Trigonal Ca4ZnPb2 from first principles

This crystal was modelled from Sr4HgPb2 (R-3m) by replacing Sr by Ca, then replacing Hg by Zn.

We optimised the atoms and lattice with plane-wave PBEsol in VASP, keeping the symmetry. For comparison we relaxed it with the hybrid HSE06 (VASP), the machine-learned potential PET-MAD-S 1.6 and r2SCAN (VASP).

Computing times, on virtual CPUs of a shared AMD EPYC server
Method | k-points | One run
PBEsol (VASP) | 5×5×5 | 2 min on 1 CPU
r2SCAN (VASP) | 5×5×5 | 3.9 min on 4 CPUs
HSE06 (VASP) | 3×3×3 | 4.9 min on 16 CPUs
PET-MAD-S 1.6 | n/a | under 1 s on 1 CPU
One run is the wall time to compute the 7-atom cell from scratch, at fixed geometry with those k-points, plus any analysis of its bands, orbitals and charges, which differs between methods. Semilocal runs correct the energies, forces and stresses of HSE06 (VASP) for a coarse k-mesh, and a single run's time leaves them out.

data_Ca4ZnPb2
_symmetry_space_group_name_H-M 'R-3m'
_symmetry_Int_Tables_number 166
_cell_length_a 5.325
_cell_length_b 5.325
_cell_length_c 26.016
_cell_angle_alpha 90
_cell_angle_beta 90
_cell_angle_gamma 120
loop_
_atom_site_label
_atom_site_fract_x
_atom_site_fract_y
_atom_site_fract_z
Ca1 0 0 0.1234
Ca2 0 0 0.3738
Zn1 0 0 0
Pb1 0 0 0.2487

Formation energy (eV/atom): PBEsol gives −0.489, HSE06 gives −0.530, PET-MAD-S 1.6 gives −0.579, r2SCAN gives −0.592
Volume per atom (Å³): PBEsol gives 30.43, HSE06 gives 31.88, PET-MAD-S 1.6 gives 31.17, r2SCAN gives 31.38
Bulk modulus (GPa): PBEsol gives 33, PET-MAD-S 1.6 gives 32
Shear modulus (GPa): PBEsol gives 24, PET-MAD-S 1.6 gives 24
Debye temperature from elasticity (K): PBEsol gives 229, PET-MAD-S 1.6 gives 234
Highest TO phonon at Γ (cm⁻¹): PBEsol gives 172, PET-MAD-S 1.6 gives 169

It has no band gap in PBEsol. It has none in HSE06 either. N12 in the program VASP disagrees on the formation energy, giving −0.286 eV/atom.

At 0 K, PBEsol finds no imaginary vibration at the zone centre.